Relaxed structures: CaGeO3

In CaGeO3, one O atom in 24 (5-fold site) was replaced by H, As or Br. All runs used one cell of 40 atoms, in which the atoms and the lattice relaxed.

H substituting for O (5-fold site) in CaGeO3 (Pnma), 1 in 24, relaxed in r2SCAN:
40
Lattice="-5.3261 -0.0092 -5.2956 5.2904 -0.0025 -5.2595 -0.0225 -7.5125 -5.2858" pbc="T T T"
O -1.193 -7.282 -14.341
Ca 0.123 -5.715 -13.269
O -0.09 -5.647 -10.94
Ge -0.036 -7.511 -10.568
Ca -2.507 -5.651 -10.55
Ca 2.82 -5.651 -10.503
Ge -0.05 -3.757 -10.546
O 0.063 -1.87 -10.22
O -3.827 -7.254 -9.454
O -3.846 -4.026 -9.464
O 1.477 -7.246 -9.437
O 1.518 -4.008 -9.44
O -1.177 -7.232 -9.057
O -1.163 -4.021 -9.053
O 4.176 -4.024 -8.992
O -2.661 -1.871 -8.269
O 2.712 -1.869 -8.263
Ca 0.175 -5.64 -7.96
Ge -2.659 -3.774 -7.958
Ge 2.616 -7.508 -7.921
Ge 2.631 -3.756 -7.917
Ca -0.225 -1.878 -7.882
Ge 2.625 -0.006 -7.899
O -2.783 -5.655 -7.56
O 2.56 -5.64 -7.568
O 1.098 -3.495 -6.805
O 1.109 -0.305 -6.791
H -4.184 -3.585 -6.714
O -1.559 -3.498 -6.381
O 3.76 -3.479 -6.413
O -1.537 -0.256 -6.421
O 3.773 -0.275 -6.392
O -0.091 -5.644 -5.641
Ge -0.02 -7.511 -5.298
Ge -0.029 -3.758 -5.279
Ca 2.42 -1.873 -5.317
Ca -2.812 -1.833 -5.282
O 0.02 -1.866 -4.915
Ca -0.213 -1.851 -2.61
O 1.127 -0.264 -1.518

H substituting for O (5-fold site) in CaGeO3 (Pnma), 1 in 24, relaxed in PBEsol:
40
Lattice="-5.346 -0.0107 -5.2922 5.3132 -0.0022 -5.2593 -0.0223 -7.5136 -5.2849" pbc="T T T"
O -1.181 -7.26 -14.322
Ca 0.156 -5.72 -13.276
Ge 2.615 -7.518 -13.181
O -0.107 -5.646 -10.969
Ge -0.035 -7.511 -10.566
Ca -2.485 -5.651 -10.537
Ca 2.862 -5.651 -10.493
Ge -0.051 -3.758 -10.54
O 0.084 -1.872 -10.183
O -3.826 -7.231 -9.468
O 1.498 -7.221 -9.451
O -3.847 -4.053 -9.47
O 1.539 -4.031 -9.456
O -1.167 -7.208 -9.037
O -1.154 -4.049 -9.033
O 4.211 -4.047 -8.971
O -2.651 -1.875 -8.302
O 2.742 -1.869 -8.291
Ca 0.207 -5.64 -7.968
Ge -2.669 -3.775 -7.952
Ge 2.627 -7.511 -7.921
Ge 2.643 -3.757 -7.915
Ca -0.256 -1.879 -7.869
O -2.813 -5.652 -7.524
O 2.553 -5.641 -7.534
O 1.09 -3.473 -6.817
O 1.101 -0.329 -6.807
H -4.192 -3.57 -6.734
O -1.579 -3.473 -6.366
O 3.765 -3.452 -6.397
O -1.556 -0.281 -6.404
O 3.775 -0.3 -6.375
O -0.108 -5.644 -5.674
Ge -0.029 -3.759 -5.277
Ca 2.4 -1.874 -5.326
Ca -2.851 -1.831 -5.284
O 0.038 -1.866 -4.882
Ca -0.248 -1.852 -2.602
O 1.119 -0.3 -1.533
Ge 0.002 0.001 -0.013

H substituting for O (5-fold site) in CaGeO3 (Pnma), 1 in 24, relaxed in r2SCAN+rVV10:
40
Lattice="-5.3105 -0.0091 -5.2829 5.2742 -0.0028 -5.2463 -0.0226 -7.4949 -5.273" pbc="T T T"
O -1.189 -7.264 -14.306
Ca 0.121 -5.701 -13.235
O -0.087 -5.633 -10.913
Ge -0.037 -7.494 -10.542
Ca -2.5 -5.637 -10.524
Ca 2.811 -5.639 -10.478
Ge -0.051 -3.749 -10.52
O 0.059 -1.866 -10.194
O -3.814 -7.238 -9.432
O 1.473 -7.229 -9.415
O -3.832 -4.016 -9.444
O 1.514 -3.998 -9.42
O -1.172 -7.215 -9.034
O -1.16 -4.011 -9.029
O 4.165 -4.016 -8.968
O -2.657 -1.866 -8.249
O 2.703 -1.866 -8.244
Ge 2.607 -7.49 -7.901
Ca 0.172 -5.627 -7.941
Ge -2.655 -3.765 -7.936
Ge 2.622 -3.747 -7.898
Ca -0.225 -1.874 -7.863
Ge 2.617 -0.008 -7.88
O -2.772 -5.643 -7.542
O 2.554 -5.626 -7.549
O 1.091 -3.487 -6.791
O 1.105 -0.306 -6.775
H -4.173 -3.575 -6.703
O -1.557 -3.491 -6.365
O 3.746 -3.472 -6.395
O -1.534 -0.255 -6.405
O 3.76 -0.275 -6.375
O -0.089 -5.63 -5.628
Ge -0.02 -7.493 -5.284
Ge -0.029 -3.749 -5.266
Ca 2.415 -1.869 -5.303
Ca -2.804 -1.829 -5.27
O 0.017 -1.863 -4.902
Ca -0.208 -1.851 -2.602
O 1.123 -0.263 -1.514

H substituting for O (5-fold site) in CaGeO3 (Pnma), 1 in 24, relaxed in HSE06:
40
Lattice="-5.324 -0.0093 -5.2874 5.3003 -0.0025 -5.2634 -0.0166 -7.5064 -5.2837" pbc="T T T"
O -1.177 -7.28 -14.336
Ca 0.14 -5.71 -13.269
H 1.057 -3.578 -11.917
O -0.085 -5.638 -10.938
Ge -0.026 -7.499 -10.565
Ca -2.504 -5.649 -10.55
Ca 2.835 -5.648 -10.505
Ge -0.037 -3.754 -10.547
O 0.076 -1.874 -10.212
O -3.82 -7.254 -9.445
O 1.487 -7.241 -9.434
O -3.846 -4.015 -9.447
O 1.528 -4.004 -9.444
O -1.167 -7.226 -9.055
O -1.14 -4.022 -9.055
O 4.184 -4.016 -8.987
O -2.652 -1.87 -8.254
O 2.725 -1.867 -8.263
Ca 0.192 -5.642 -7.954
Ge -2.622 -3.777 -7.969
Ge 2.63 -7.502 -7.922
Ge 2.643 -3.753 -7.917
Ca -0.204 -1.869 -7.876
Ge 2.637 -0.008 -7.902
O -2.78 -5.651 -7.56
O 2.569 -5.636 -7.573
O 1.114 -3.498 -6.808
O 1.121 -0.297 -6.786
O -1.549 -3.505 -6.378
O 3.766 -3.477 -6.403
O -1.529 -0.251 -6.418
O 3.787 -0.275 -6.397
O -0.085 -5.643 -5.632
Ge -0.022 -3.755 -5.276
Ca 2.426 -1.866 -5.319
Ca -2.805 -1.833 -5.281
O 0.028 -1.861 -4.923
Ca -0.211 -1.846 -2.617
O 1.133 -0.264 -1.517
Ge 0.002 -0.005 -0.012

As substituting for O (5-fold site) in CaGeO3 (Pnma), 1 in 24, spin-polarized, relaxed in r2SCAN:
40
Lattice="-5.4143 0.0277 -5.3729 5.3998 -0.0227 -5.3582 0.0282 -7.5726 -5.362" pbc="T T T"
O -1.195 -7.247 -14.619
Ca 0.143 -5.791 -13.535
Ge 2.654 -7.542 -13.387
O -0.033 -5.715 -11.086
Ge 0.031 -7.531 -10.774
Ca -2.508 -5.7 -10.764
Ge -0.037 -0.039 -10.72
Ca 2.934 -5.721 -10.613
Ge 0.027 -3.814 -10.531
O 0.066 -1.858 -10.222
O -3.838 -4.067 -9.735
O -3.879 -7.262 -9.557
O 1.497 -7.36 -9.526
O 1.6 -4.082 -9.501
O -1.235 -7.226 -9.263
O 4.24 -4.069 -9.19
O -1.08 -4.173 -9.136
O -2.439 -1.846 -8.484
O 2.712 -1.857 -8.37
Ge -2.681 -0.039 -8.07
Ca 0.324 -5.745 -8.021
Ge -2.448 -3.885 -8.023
Ge 2.738 -3.815 -7.985
Ca -0.136 -1.863 -7.914
O 2.678 -5.753 -7.71
O -2.749 -5.718 -7.645
As -4.433 -3.259 -7.174
O 1.109 -3.586 -6.961
O 1.156 -0.24 -6.891
O -1.527 -0.243 -6.553
O -1.472 -3.547 -6.454
O 3.857 -0.306 -6.512
O 3.713 -3.605 -6.428
O -0.082 -5.734 -5.727
Ge 0.054 -3.839 -5.36
Ca 2.477 -1.932 -5.392
Ca -2.779 -1.774 -5.286
O 0.027 -1.849 -5.09
Ca -0.405 -1.444 -2.88
O 1.179 -0.271 -1.506

As substituting for O (5-fold site) in CaGeO3 (Pnma), 1 in 24, spin-polarized, relaxed in PBEsol:
40
Lattice="-5.4288 0.0308 -5.368 5.4099 -0.0212 -5.349 0.0272 -7.587 -5.3517" pbc="T T T"
O -1.184 -7.242 -14.577
Ca 0.164 -5.801 -13.52
Ge 2.652 -7.552 -13.366
O -0.055 -5.724 -11.103
Ge 0.026 -7.544 -10.755
Ca -2.493 -5.704 -10.738
Ge -0.039 -0.036 -10.706
Ca 2.963 -5.736 -10.589
Ge 0.027 -3.822 -10.525
O 0.094 -1.855 -10.194
O -3.843 -4.085 -9.719
O -3.869 -7.251 -9.568
O 1.52 -7.345 -9.534
O 1.619 -4.107 -9.503
O -1.222 -7.207 -9.222
O 4.268 -4.102 -9.154
O -1.066 -4.199 -9.11
O -2.452 -1.847 -8.496
O 2.727 -1.859 -8.383
Ge -2.691 -0.036 -8.058
Ca 0.353 -5.753 -8.015
Ge -2.454 -3.893 -8.01
Ge 2.748 -3.819 -7.971
Ca -0.166 -1.87 -7.901
O 2.675 -5.763 -7.663
O -2.793 -5.723 -7.6
As -4.46 -3.251 -7.198
O 1.1 -3.573 -6.96
O 1.131 -0.263 -6.904
O -1.556 -0.269 -6.523
O 3.839 -0.321 -6.479
O 3.717 -3.586 -6.402
O -1.494 -3.531 -6.426
O -0.095 -5.744 -5.743
Ca 2.456 -1.93 -5.386
Ge 0.052 -3.844 -5.349
Ca -2.815 -1.782 -5.29
O 0.037 -1.853 -5.051
Ca -0.431 -1.432 -2.867
O 1.153 -0.282 -1.533

As substituting for O (5-fold site) in CaGeO3 (Pnma), 1 in 24, spin-polarized, relaxed in r2SCAN+rVV10:
40
Lattice="-5.3816 0.031 -5.3537 5.3909 -0.0265 -5.3631 0.045 -7.5459 -5.3553" pbc="T T T"
O -1.162 -7.221 -14.602
Ca 0.165 -5.77 -13.511
Ge 2.679 -7.517 -13.376
O 0.001 -5.694 -11.075
Ge 0.06 -7.505 -10.757
Ca -2.479 -5.685 -10.743
Ge -0.013 -0.04 -10.701
Ca 2.938 -5.689 -10.62
Ge 0.041 -3.793 -10.518
O 0.072 -1.856 -10.205
O -3.779 -4.047 -9.708
O 1.518 -7.333 -9.513
O -3.845 -7.236 -9.531
O 1.614 -4.071 -9.489
O -1.209 -7.207 -9.259
O 4.256 -4.045 -9.182
O -1.05 -4.164 -9.122
O -2.409 -1.851 -8.474
O 2.708 -1.857 -8.359
Ge -2.654 -0.039 -8.057
Ca 0.331 -5.728 -8.006
Ge -2.433 -3.854 -8.033
Ge 2.746 -3.807 -7.98
Ca -0.109 -1.86 -7.902
O 2.696 -5.731 -7.7
O -2.713 -5.692 -7.636
As -4.395 -3.243 -7.14
O 1.129 -3.578 -6.944
O 1.173 -0.238 -6.875
O 3.866 -0.306 -6.521
O -1.5 -0.249 -6.549
O 3.722 -3.593 -6.42
O -1.454 -3.533 -6.446
O -0.055 -5.712 -5.713
Ge 0.07 -3.821 -5.352
Ca 2.491 -1.917 -5.396
Ca -2.746 -1.768 -5.273
O 0.044 -1.849 -5.085
Ca -0.401 -1.452 -2.881
O 1.184 -0.274 -1.504

As substituting for O (5-fold site) in CaGeO3 (Pnma), 1 in 24, spin-polarized, relaxed in HSE06:
40
Lattice="-5.4173 0.0285 -5.3877 5.3784 -0.0193 -5.3484 0.0141 -7.5703 -5.3614" pbc="T T T"
O -1.235 -7.246 -14.635
Ca 0.094 -5.795 -13.54
Ge 2.621 -7.539 -13.389
O -0.045 -5.706 -11.08
Ge 0.006 -7.522 -10.781
Ca -2.541 -5.687 -10.778
Ge -0.06 -0.04 -10.728
Ca 2.898 -5.727 -10.601
Ge 0.016 -3.807 -10.524
O 0.035 -1.857 -10.225
O -3.87 -4.053 -9.752
O -3.906 -7.264 -9.56
O 1.455 -7.37 -9.513
O 1.573 -4.075 -9.501
O -1.266 -7.219 -9.273
O 4.203 -4.077 -9.19
O -1.108 -4.159 -9.145
O -2.461 -1.838 -8.466
O 2.709 -1.853 -8.373
Ge -2.694 -0.034 -8.075
Ca 0.3 -5.736 -8.018
Ge -2.457 -3.892 -8.007
Ge 2.717 -3.804 -7.984
Ca -0.147 -1.854 -7.915
O 2.644 -5.754 -7.716
O -2.762 -5.716 -7.646
As -4.463 -3.262 -7.199
O 1.086 -3.583 -6.967
O 1.149 -0.238 -6.888
O -1.528 -0.221 -6.565
O -1.487 -3.553 -6.455
O 3.845 -0.302 -6.518
O 3.685 -3.617 -6.432
O -0.092 -5.737 -5.726
Ge 0.039 -3.841 -5.362
Ca 2.478 -1.939 -5.37
Ca -2.769 -1.767 -5.3
O 0.001 -1.84 -5.105
Ca -0.379 -1.411 -2.897
O 1.185 -0.273 -1.489

Br substituting for O (5-fold site) in CaGeO3 (Pnma), 1 in 24, relaxed in r2SCAN:
40
Lattice="-5.3335 0.0197 -5.2898 5.5778 -0.0193 -5.5364 0.1497 -7.4882 -5.4129" pbc="T T T"
O -0.875 -7.199 -14.738
Ca 0.457 -5.684 -13.667
Ge 2.993 -7.428 -13.556
O 0.152 -5.603 -11.223
Ge 0.29 -7.422 -10.873
Ca -2.345 -5.708 -10.83
Ca 3.209 -5.593 -10.8
Ge 0.217 -0.059 -10.804
Ge 0.096 -3.776 -10.588
O 0.256 -1.899 -10.304
O 1.762 -4.057 -9.668
O -3.554 -4.043 -9.656
O 1.736 -7.237 -9.648
O -3.715 -7.205 -9.525
O -1.044 -7.234 -9.353
O 4.488 -3.93 -9.371
O -0.844 -4.222 -9.148
O -2.278 -1.909 -8.577
O 2.912 -1.866 -8.459
Ge -2.292 -3.799 -8.23
Ca 0.522 -5.732 -8.057
Ge 2.919 -3.771 -8.142
Ge -2.49 -0.052 -8.114
Ca 0.058 -1.839 -7.984
O 2.919 -5.658 -7.854
O -2.61 -5.588 -7.652
O 1.329 -3.557 -6.999
Br -4.182 -3.279 -6.953
O 1.352 -0.191 -6.951
O 4.084 -0.286 -6.712
O -1.358 -3.458 -6.57
O -1.358 -0.295 -6.613
O 3.951 -3.535 -6.495
O 0.056 -5.631 -5.73
Ca 2.633 -1.851 -5.577
Ge 0.177 -3.757 -5.442
Ca -2.614 -1.739 -5.235
O 0.214 -1.858 -5.117
Ca -0.341 -1.549 -2.881
O 1.245 -0.256 -1.515

Br substituting for O (5-fold site) in CaGeO3 (Pnma), 1 in 24, relaxed in PBEsol:
40
Lattice="-5.3542 0.0203 -5.2855 5.5776 -0.0227 -5.5099 0.1419 -7.5016 -5.3993" pbc="T T T"
O -0.874 -7.205 -14.67
Ca 0.471 -5.697 -13.638
Ge 2.975 -7.439 -13.513
O 0.119 -5.61 -11.227
Ge 0.266 -7.433 -10.84
Ca -2.327 -5.712 -10.798
Ge 0.194 -0.061 -10.772
Ca 3.223 -5.611 -10.75
Ge 0.088 -3.782 -10.561
O 0.3 -1.904 -10.253
O 1.755 -7.23 -9.652
O 1.768 -4.085 -9.664
O -3.569 -4.077 -9.644
O -3.704 -7.196 -9.542
O -1.031 -7.213 -9.3
O 4.497 -3.971 -9.328
O -0.844 -4.254 -9.109
O -2.286 -1.92 -8.587
O 2.913 -1.871 -8.455
Ge -2.308 -3.811 -8.207
Ge 2.914 -3.779 -8.114
Ge -2.521 -0.061 -8.088
Ca 0.542 -5.742 -8.042
Ca 0.009 -1.841 -7.947
O 2.899 -5.667 -7.804
O -2.654 -5.594 -7.6
O 1.307 -3.539 -6.989
Br -4.225 -3.271 -6.978
O 1.312 -0.215 -6.958
O 4.051 -0.314 -6.656
O -1.408 -0.315 -6.563
O 3.945 -3.517 -6.454
O -1.398 -3.444 -6.537
O 0.032 -5.644 -5.745
Ca 2.586 -1.863 -5.566
Ge 0.158 -3.764 -5.418
Ca -2.695 -1.748 -5.232
O 0.212 -1.861 -5.075
Ca -0.381 -1.545 -2.867
O 1.221 -0.275 -1.549

Br substituting for O (5-fold site) in CaGeO3 (Pnma), 1 in 24, relaxed in r2SCAN+rVV10:
40
Lattice="-5.3174 0.0212 -5.2768 5.5608 -0.0208 -5.5226 0.1512 -7.4683 -5.3994" pbc="T T T"
O -0.87 -7.181 -14.701
Ca 0.454 -5.668 -13.63
Ge 2.986 -7.407 -13.523
O 0.154 -5.587 -11.198
Ge 0.291 -7.403 -10.848
Ca -2.339 -5.694 -10.805
Ca 3.195 -5.581 -10.774
Ge 0.214 -0.058 -10.774
Ge 0.098 -3.766 -10.563
O 0.257 -1.894 -10.277
O 1.733 -7.215 -9.625
O -3.542 -4.034 -9.633
O 1.761 -4.047 -9.646
O -3.703 -7.182 -9.502
O -1.042 -7.211 -9.327
O 4.48 -3.915 -9.349
O -0.838 -4.214 -9.124
O -2.27 -1.904 -8.56
O 2.896 -1.861 -8.436
Ge -2.283 -3.789 -8.209
Ge 2.91 -3.761 -8.121
Ge -2.482 -0.054 -8.095
Ca 0.52 -5.72 -8.036
Ca 0.062 -1.836 -7.963
O 2.921 -5.644 -7.837
O -2.6 -5.571 -7.629
O 1.325 -3.553 -6.983
Br -4.169 -3.266 -6.938
O 1.347 -0.189 -6.935
O 4.071 -0.288 -6.695
O -1.355 -3.445 -6.552
O -1.354 -0.296 -6.594
O 3.941 -3.523 -6.482
O 0.055 -5.617 -5.717
Ca 2.626 -1.846 -5.565
Ge 0.175 -3.747 -5.424
Ca -2.609 -1.736 -5.22
O 0.217 -1.852 -5.102
Ca -0.343 -1.547 -2.873
O 1.243 -0.258 -1.513

Br substituting for O (5-fold site) in CaGeO3 (Pnma), 1 in 24, relaxed in HSE06:
40
Lattice="-5.3295 0.0195 -5.2841 5.5743 -0.017 -5.5309 0.1481 -7.486 -5.4058" pbc="T T T"
O -0.879 -7.194 -14.723
Ca 0.457 -5.671 -13.661
Ge 2.989 -7.422 -13.537
O 0.161 -5.595 -11.214
Ge 0.289 -7.413 -10.866
Ca -2.353 -5.706 -10.818
Ca 3.205 -5.582 -10.787
Ge 0.222 -0.06 -10.797
Ge 0.093 -3.78 -10.576
O 0.232 -1.907 -10.298
O 1.754 -4.05 -9.655
O 1.724 -7.248 -9.627
O -3.561 -4.035 -9.637
O -3.719 -7.219 -9.507
O -1.05 -7.24 -9.352
O 4.473 -3.929 -9.356
O -0.851 -4.234 -9.144
O -2.276 -1.915 -8.557
O 2.926 -1.873 -8.444
Ge -2.29 -3.8 -8.219
Ge 2.923 -3.768 -8.134
Ge -2.482 -0.046 -8.109
Ca 0.521 -5.728 -8.041
Ca 0.064 -1.835 -7.978
O 2.904 -5.649 -7.844
O -2.624 -5.581 -7.645
O 1.332 -3.552 -6.991
Br -4.179 -3.266 -6.938
O 1.357 -0.194 -6.939
O 4.088 -0.27 -6.714
O -1.355 -3.468 -6.566
O -1.353 -0.284 -6.611
O 3.948 -3.546 -6.489
O 0.057 -5.618 -5.713
Ca 2.643 -1.852 -5.569
Ge 0.182 -3.753 -5.443
Ca -2.592 -1.736 -5.227
O 0.208 -1.868 -5.121
Ca -0.328 -1.536 -2.887
O 1.244 -0.247 -1.498
